Crystal record: Cu2HfTe3 (Imm2)

This crystal was built from Cu2SnTe3 (Imm2) by replacing Sn by Hf.

Our DFT code relaxed the cell in r2SCAN, with our DFT code's soft PAW datasets, plane waves to 500 eV, Gaussian smearing of 0.1 eV. A copy was also relaxed with the hybrid HSE06 (our DFT code) and PBEsol (our DFT code).

Computing times, on virtual CPUs of a shared AMD EPYC server
Method | k-points | One run
r2SCAN (our DFT code) | 9×9×9 | 4.1 min on 1 CPU
r2SCAN (VASP) | 9×9×9 | not given
PBEsol (our DFT code) | 9×9×9 | 2.1 min on 1 CPU
r2SCAN+SOC (our DFT code) | 9×9×9 | 3.1 min on 4 CPUs
HSE06 (our DFT code) | 9×9×9 | 84 s on 16 CPUs
One run is the wall time to compute the 6-atom cell from scratch, at fixed geometry with those k-points, plus any analysis of its bands, orbitals and charges, which differs between methods.

Spin-orbit coupling is left out of the properties listed below, though the crystal holds Te.

Property | Method and value
Band gap (eV) | r2SCAN gives 0.67, HSE06 gives 1.33, PBEsol gives 0.42
Formation energy (eV/atom) | r2SCAN gives −0.344, HSE06 gives −0.426, PBEsol gives −0.184
Volume per atom (Å³) | r2SCAN gives 28.55, HSE06 gives 29.19, PBEsol gives 27.61
Harmonic-mean electron mass (m_e) | r2SCAN gives 0.706, HSE06 gives 0.629, PBEsol gives 0.754
Harmonic-mean hole mass (m_e) | r2SCAN gives 0.45, HSE06 gives 0.42, PBEsol gives 0.41
Highest TO phonon at Γ (cm⁻¹) | PBEsol gives 194

In r2SCAN the gap is indirect; the valence edge is mainly Te p and Cu d; the conduction edge is mainly Hf d.

A sample of this composition has been made, with a cell that fits C2/m (Keane et al., 1991).

At 0 K, PBEsol finds it unstable against strain.

data_Cu2HfTe3
_symmetry_space_group_name_H-M 'Imm2'
_symmetry_Int_Tables_number 44
_cell_length_a 4.357
_cell_length_b 12.784
_cell_length_c 6.151
_cell_angle_alpha 90
_cell_angle_beta 90
_cell_angle_gamma 90
loop_
_atom_site_label
_atom_site_fract_x
_atom_site_fract_y
_atom_site_fract_z
Cu1 0 0.3283 0.9984
Hf1 0 0 0.0227
Te1 0 0.5 0.2386
Te2 0 0.1743 0.2736